Relaxed structures: TaPtSe4

In TaPtSe4, every Pt atom was replaced by Zr or Hf. Each began in the structure of TaPtSe4, and the atoms and the lattice relaxed within its symmetry.

TaZrSe4 (P2/m), held on the lattice of TaPtSe4, relaxed in PBE+D3(BJ) (GPAW):
{"group": "P2/m", "cell": {"a": 5.74, "b": 3.628, "c": 6.253, "beta": 90.49}, "sites": [["Se", "2m", 0.2774, 0, 0.6598], ["Se", "2n", 0.2814, 0.5, 0.1773], ["Ta", "1f", 0, 0.5, 0.5], ["Zr", "1a", 0, 0, 0]]}
